Relaxed structures: ZrNiSi2

Films of ZrNiSi2 with (100) faces were cut to different thicknesses. Each has the bulk's composition, and bare surfaces. Indices refer to the conventional cell of the ordered crystal (Pmn21). The in-plane lattice was held at the bulk's, and all atoms relaxed.

The (100) surface of ZrNiSi2 (Pmn21), 3.9 Å film, relaxed in PBEsol (VASP):
8
Lattice="5.642 0 0 0 5.1838 0 0 0 14.9252" pbc="T T F"
Si 2.182 0.472 6.321
Si 4.126 1.986 6.455
Ni 2.278 3.323 6.553
Zr 5.046 4.586 6.717
Zr 0.596 1.994 8.208
Ni 3.364 0.731 8.372
Si 1.516 4.578 8.47
Si 3.46 3.064 8.604

The (100) surface of ZrNiSi2 (Pmn21), 5.8 Å film, relaxed in PBEsol (VASP):
12
Lattice="5.642 0 0 0 5.1838 0 0 0 16.8504" pbc="T T F"
Si 2.125 0.53 6.366
Si 4.138 1.941 6.407
Ni 2.269 3.334 6.579
Zr 5.085 4.566 6.662
Ni 3.391 0.768 8.425
Zr 0.554 1.902 8.425
Si 3.599 3.182 8.425
Si 1.455 4.508 8.425
Zr 5.085 4.566 10.188
Ni 2.269 3.334 10.271
Si 4.138 1.941 10.443
Si 2.125 0.53 10.485

The (100) surface of ZrNiSi2 (Pmn21), 7.7 Å film, relaxed in PBEsol (VASP):
16
Lattice="5.642 0 0 0 5.1838 0 0 0 18.7757" pbc="T T F"
Si 2.142 0.519 6.374
Si 4.124 1.942 6.434
Ni 2.288 3.356 6.583
Zr 5.081 4.564 6.643
Zr 0.528 1.883 8.368
Si 3.604 3.264 8.441
Si 1.409 4.468 8.424
Ni 3.393 0.74 8.46
Si 2.038 0.672 10.335
Ni 2.249 3.332 10.316
Si 4.233 1.876 10.352
Zr 5.114 4.475 10.407
Zr 0.561 1.972 12.132
Ni 3.354 0.764 12.193
Si 1.518 4.533 12.341
Si 3.5 3.111 12.402
